Relaxed structures: Ge2Si5

One point defect at a time was put into Ge2Si5: Ge-on-Si antisite (site 2 of 10); Ge vacancy (site 3 of 4). The perfect cell has 42 atoms. Its lattice was held, and the atoms relaxed.

Ge2Si5 (Cm), relaxed in PBE (Quantum ESPRESSO):
{"group": "Cm", "cell": {"a": 6.79, "b": 3.92, "c": 22.509, "beta": 95.77}, "sites": [["Ge", "2a", 0.0357, 0, 0.1073], ["Ge", "2a", 0.1774, 0, 0.5324], ["Ge", "2a", 0.2145, 0, 0.6436], ["Ge", "2a", 0.4295, 0.5, 0.7882], ["Si", "2a", 0.0719, 0, 0.2157], ["Si", "2a", 0.1084, 0.5, 0.8251], ["Si", "2a", 0.1435, 0.5, 0.9306], ["Si", "2a", 0.25, 0.5, 0.2499], ["Si", "2a", 0.2853, 0.5, 0.3558], ["Si", "2a", 0.3216, 0, 0.965], ["Si", "2a", 0.3568, 0, 0.0705], ["Si", "2a", 0.3934, 0.5, 0.6801], ["Si", "2a", 0.4634, 0, 0.3902], ["Si", "2a", 0.4986, 0, 0.4957]]}

A neutral Ge-on-Si antisite (site 2 of 10) in Ge2Si5 (Cm), 42-atom cell, relaxed in PBE (Quantum ESPRESSO):
42
Lattice="5.8805 -3.3951 0 5.8805 3.3951 0 -1.9602 1.1317 22.3945" pbc="T T T"
Si 3.919 -2.262 0.792
Si 1.96 1.129 0.792
Si 5.883 1.133 0.792
Si 1.96 -1.132 1.562
Si 5.881 -1.131 1.557
Si 3.92 2.263 1.557
Si 1.96 -1.132 3.922
Si 5.88 -1.131 3.918
Si 3.92 2.263 3.918
Ge -0.001 0.001 4.742
Ge 3.92 0.001 4.744
Ge 7.84 0 4.744
Si 0 0 7.16
Si 3.921 0 7.163
Si 7.841 0 7.163
Ge 3.921 -2.264 7.977
Ge 1.959 1.131 7.977
Ge 5.881 1.133 7.977
Ge 3.922 -2.265 10.464
Ge 1.958 1.13 10.464
Ge 5.881 1.134 10.464
Si 1.964 -1.134 11.283
Si 5.881 -1.128 11.282
Si 3.917 2.261 11.282
Si 1.964 -1.134 13.645
Si 5.881 -1.127 13.645
Si 3.916 2.261 13.645
Si 0 0 14.384
Si 3.92 0 14.424
Si 7.841 0 14.424
Ge 0 0 16.799
Si 3.92 0 16.799
Si 7.841 0 16.799
Si 3.888 -2.245 17.581
Si 5.88 1.094 17.581
Si 1.993 1.15 17.581
Ge 3.916 -2.261 20.002
Ge 1.965 1.134 20.003
Ge 5.881 1.126 20.003
Si 1.958 -1.13 20.826
Si 5.881 -1.135 20.826
Si 3.923 2.265 20.826

A neutral Ge vacancy (site 3 of 4) in Ge2Si5 (Cm), 42-atom cell, spin-polarized, relaxed in PBE (Quantum ESPRESSO):
41
Lattice="5.8805 -3.3951 0 5.8805 3.3951 0 -1.9602 1.1317 22.3945" pbc="T T T"
Si 1.965 1.131 0.821
Si 5.886 1.129 0.847
Si 9.803 1.128 0.821
Si 1.975 -1.127 1.615
Si 5.883 -1.147 1.615
Si 3.917 2.265 1.617
Si 1.981 -1.132 4.003
Si 5.892 -1.15 4.003
Si 3.929 2.258 4.007
Ge 3.963 0.008 4.87
Ge 7.827 0.008 4.851
Ge 5.895 3.354 4.87
Si 4.243 0.148 7.33
Si 7.549 0.168 7.296
Si 5.913 3.042 7.33
Ge 1.979 1.137 7.899
Ge 9.806 1.113 7.899
Ge 5.853 1.148 10.272
Ge 1.948 1.143 10.391
Ge 9.785 1.137 10.391
Si 5.865 -1.11 11.179
Si 3.91 2.269 11.199
Si 7.814 2.267 11.179
Si 5.871 -1.105 13.575
Si 3.927 2.259 13.587
Si 7.812 2.258 13.575
Si -0.008 0.015 14.361
Si 3.903 -0.001 14.361
Si 7.837 0.002 14.363
Si -0.004 0.01 16.757
Si 3.91 -0.001 16.757
Si 7.839 0.001 16.759
Si 1.957 1.135 17.545
Si 5.874 1.135 17.531
Si 9.796 1.133 17.545
Ge 1.962 1.133 19.995
Ge 5.878 1.133 19.985
Ge 9.8 1.129 19.995
Si 5.881 -1.13 20.831
Si 3.921 2.263 20.848
Si 7.84 2.262 20.831
